Relaxed structures: In3Ga5As8

One point defect at a time was put into In3Ga5As8: As vacancy (next to 4 Ga); In vacancy (site 1 of 2); Ga-on-In antisite (site 2 of 2). The perfect cell has 32 atoms. Its lattice was held, and the atoms relaxed.

A neutral As vacancy (next to 4 Ga) in In3Ga5As8 (Fmm2), 32-atom cell, relaxed in r2SCAN:
31
Lattice="0 -8.2385 0 8.2379 0 0 -4.119 0 11.6958" pbc="T T T"
In 2.071 -6.168 0.025
In 2.054 -2.121 0.041
In 6.128 -6.083 0.105
In 6.149 -2.111 0.069
As 2.011 -0.024 1.647
As 6.221 -8.236 1.65
As 2.045 -4.136 1.701
As 5.944 -4.06 1.802
Ga 4.114 -7.862 2.791
Ga -0.103 -4.119 2.923
Ga -0.007 -8.217 3.111
Ga 3.889 -3.768 3.414
As 0.013 -6.132 4.413
As 4.093 -6.122 4.448
As 0.071 -2.115 4.373
Ga 2.372 -2.29 5.457
Ga 2.057 -6.283 5.848
Ga 6.194 -6.205 5.759
Ga -1.761 -2.091 5.947
As 2.026 -0.199 7.029
As 2.159 -4.177 7.132
As -2.163 -4.158 7.178
As -1.984 0 7.188
Ga 0.078 -0.061 8.585
In 0.031 -4.139 8.663
Ga 4.081 -4.139 8.664
In 4.059 -0.014 8.669
As 0.019 -6.329 10.11
As 4.095 -2.175 10.15
As -0.006 -1.975 10.125
As 4.084 -6.085 10.161

A neutral As vacancy (next to 4 Ga) in In3Ga5As8 (Fmm2), 32-atom cell, relaxed in PBEsol:
31
Lattice="0 -8.2239 0 8.2242 0 0 -4.1121 0 11.6675" pbc="T T T"
In 2.08 -6.162 0.022
In 2.053 -2.125 0.041
In 6.101 -6.072 0.118
In 6.137 -2.115 0.069
As 2.001 -0.029 1.637
As 6.215 -0.005 1.645
As 2.051 -4.134 1.701
As 5.909 -4.049 1.813
Ga 4.105 -7.833 2.771
Ga -0.108 -4.107 2.906
Ga -0.006 -8.199 3.111
Ga 3.875 -3.732 3.425
As 0.02 -6.111 4.402
As 4.088 -6.088 4.432
As 0.087 -2.113 4.366
Ga 2.394 -2.295 5.432
Ga 6.185 -6.196 5.741
Ga 2.058 -6.278 5.834
Ga -1.761 -2.093 5.935
As 2.034 -0.22 6.995
As 2.156 -4.17 7.111
As -1.993 -8.222 7.171
As -2.166 -4.159 7.167
Ga 0.081 -0.071 8.544
In 0.029 -4.126 8.639
Ga 4.068 -4.132 8.651
In 4.045 -0.007 8.659
As 0.024 -6.323 10.068
As 4.088 -2.169 10.13
As -0.005 -1.969 10.1
As 4.069 -6.071 10.156

A neutral In vacancy (site 1 of 2) in In3Ga5As8 (Fmm2), 32-atom cell, relaxed in r2SCAN:
31
Lattice="0 -8.2385 0 8.2379 0 0 -4.119 0 11.6958" pbc="T T T"
In 6.178 -6.179 0.044
In 2.059 -6.179 0.127
As 2.066 -3.898 1.521
As 2.053 -0.222 1.521
As 6.156 -4.089 1.664
As 6.201 -0.03 1.664
Ga 0.064 -4.1 2.95
Ga 4.055 -0.02 2.95
Ga 4.041 -4.098 2.993
Ga 0.078 -0.021 2.993
As 0.024 -6.16 4.384
As 4.095 -6.198 4.384
As 0 -2.081 4.414
As 4.119 -2.038 4.414
Ga 2.059 -6.179 5.825
Ga 6.178 -6.179 5.761
Ga 2.059 -2.06 5.806
Ga 6.178 -2.06 5.802
As -1.973 -8.228 7.17
As -2.146 -4.13 7.17
As 2.139 -4.104 7.216
As 1.98 -0.015 7.216
In -0.022 -4.033 8.747
Ga 4.135 -4.048 8.708
Ga -0.016 -0.071 8.708
In 4.141 -0.086 8.747
As -0.022 -6.276 10.136
As 4.141 -6.082 10.136
As 4.387 -2.187 10.297
As -0.268 -1.932 10.297
In 2.059 -2.06 11.623

A neutral In vacancy (site 1 of 2) in In3Ga5As8 (Fmm2), 32-atom cell, relaxed in PBEsol:
31
Lattice="0 -8.2239 0 8.2242 0 0 -4.1121 0 11.6675" pbc="T T T"
In 6.168 -6.168 0.048
In 2.056 -6.168 0.166
As 2.061 -3.82 1.463
As 2.051 -0.292 1.463
As 6.146 -4.072 1.656
As 6.191 -0.039 1.656
Ga 0.08 -4.089 2.924
Ga 4.032 -0.023 2.924
Ga 4.017 -4.085 2.969
Ga 0.095 -0.027 2.969
As 0.034 -6.15 4.357
As 4.078 -6.186 4.357
As 0 -2.078 4.399
As 4.112 -2.034 4.399
Ga 6.168 -6.168 5.727
Ga 2.056 -6.168 5.823
Ga 2.056 -2.056 5.795
Ga 6.168 -2.056 5.788
As -1.973 -8.208 7.151
As -2.139 -4.128 7.151
As 2.137 -4.092 7.217
As 1.975 -0.02 7.217
In -0.026 -4.01 8.742
Ga 4.139 -4.027 8.705
Ga -0.027 -0.085 8.705
In 4.139 -0.102 8.742
As -0.034 -6.263 10.118
As 4.146 -6.073 10.118
As 4.443 -2.182 10.321
As -0.33 -1.93 10.321
In 2.056 -2.056 11.57

A neutral Ga-on-In antisite (site 2 of 2) in In3Ga5As8 (Fmm2), 32-atom cell, relaxed in r2SCAN:
32
Lattice="0 -8.2385 0 8.2379 0 0 -4.119 0 11.6958" pbc="T T T"
In 2.028 -6.195 0.024
In 6.209 -6.195 0.024
In 2.028 -2.043 0.024
In 6.209 -2.043 0.024
As 2.054 -4.119 1.636
As 6.184 -4.119 1.636
As 2.028 0 1.661
As 6.21 0 1.661
Ga 0 -4.119 3.037
Ga 4.119 -4.119 3.021
Ga 4.119 0 2.994
Ga 0 0 3.074
As 4.119 -6.198 4.402
As 4.119 -2.041 4.402
As 0 -6.172 4.454
As 0 -2.066 4.454
Ga 2.081 -6.194 5.823
Ga 6.157 -6.194 5.823
Ga 2.081 -2.045 5.823
Ga 6.157 -2.045 5.823
As -2.148 -4.119 7.176
As 2.148 -4.119 7.176
As -2.06 0 7.254
As 2.06 0 7.254
Ga 4.119 -4.119 8.646
In 0 -4.119 8.679
Ga 0 0 8.672
Ga 4.119 0 8.661
As 4.119 -6.174 10.047
As 4.119 -2.065 10.047
As 0 -6.279 10.153
As 0 -1.959 10.153

A neutral Ga-on-In antisite (site 2 of 2) in In3Ga5As8 (Fmm2), 32-atom cell, relaxed in PBEsol:
32
Lattice="0 -8.2239 0 8.2242 0 0 -4.1121 0 11.6675" pbc="T T T"
In 2.024 -6.184 0.024
In 6.2 -6.184 0.024
In 2.024 -2.04 0.024
In 6.2 -2.04 0.024
As 2.051 -4.112 1.63
As 6.174 -4.112 1.63
As 2.024 0 1.655
As 6.2 0 1.655
Ga 0 -4.112 3.027
Ga 4.112 -4.112 3.012
Ga 4.112 0 2.983
Ga 0 0 3.067
As 0 -6.16 4.443
As 4.112 -6.187 4.39
As 0 -2.064 4.443
As 4.112 -2.037 4.39
Ga 2.077 -6.183 5.809
Ga 6.147 -6.183 5.809
Ga 2.077 -2.04 5.809
Ga 6.147 -2.04 5.809
As -2.144 -4.112 7.16
As 2.144 -4.112 7.16
As -2.057 0 7.237
As 2.057 0 7.237
Ga 4.112 -4.112 8.63
Ga 0 0 8.649
Ga 4.112 0 8.642
In 0 -4.112 8.66
As 4.112 -6.163 10.025
As 4.112 -2.061 10.025
As 0 -6.268 10.13
As 0 -1.956 10.13
